Computed properties of V3CN2 (Ama2)

This crystal was derived from Ta3CN2 (Ama2; itself made from TaN by substitution) by replacing Ta by V.

How was it computed?
The geometry is from PBEsol (VASP, 520 eV cutoff) under symmetry constraints. Values from the machine-learned potential PET-OMat-S follow a separate relaxation.

Computing times, on virtual CPUs of a shared server
Method | k-points | One run
PBEsol (VASP) | 5×7×7 | 2.9 min on 1 CPU
TPSS (VASP) | 5×7×7 | 7.2 min on 2 CPUs
PET-OMat-S | n/a | under 1 s on 1 CPU
One run is the wall time to compute the 12-atom cell from scratch, at fixed geometry with those k-points, plus any analysis of its bands, orbitals and charges, which differs between methods.

The density of states is a broadened average over interpolated bands, and can be 20% or more from the value at the Fermi level itself. The formation energy's elemental references include diamond-cubic C.

What does the calculation predict?
Method | Formation energy (eV/atom) | Volume per atom (Å³) | Bulk modulus (GPa) | Density of states within 0.4 eV of E_F (states/eV per atom)
PBEsol | −0.832 | 9.23 | n/a | 0.31
PET-OMat-S | −0.690 | 9.52 | 277 | n/a

It has no band gap in PBEsol, and the states at the Fermi level are mainly V d.

What is known of its stability?
At 0 K, PET-OMat-S finds no imaginary vibration at the zone centre.

Where are the atoms?
The crystal is orthorhombic (Ama2). Its primitive cell in POSCAR format:
V3CN2
1.0
5.3496 0 0
0 4.2159 2.4562
0 -4.2159 2.4562
C N V
2 4 6
Direct
0.75 0.3816 0.0012
0.25 0.0012 0.3816
0.75 0.6154 0.6154
0.75 0.0009 0.3902
0.25 0.3902 0.0009
0.25 0.6154 0.6154
0.75 0.9903 0.0022
0 0.3345 0.6669
0 0.6669 0.3345
0.25 0.0022 0.9903
0.5 0.3345 0.6669
0.5 0.6669 0.3345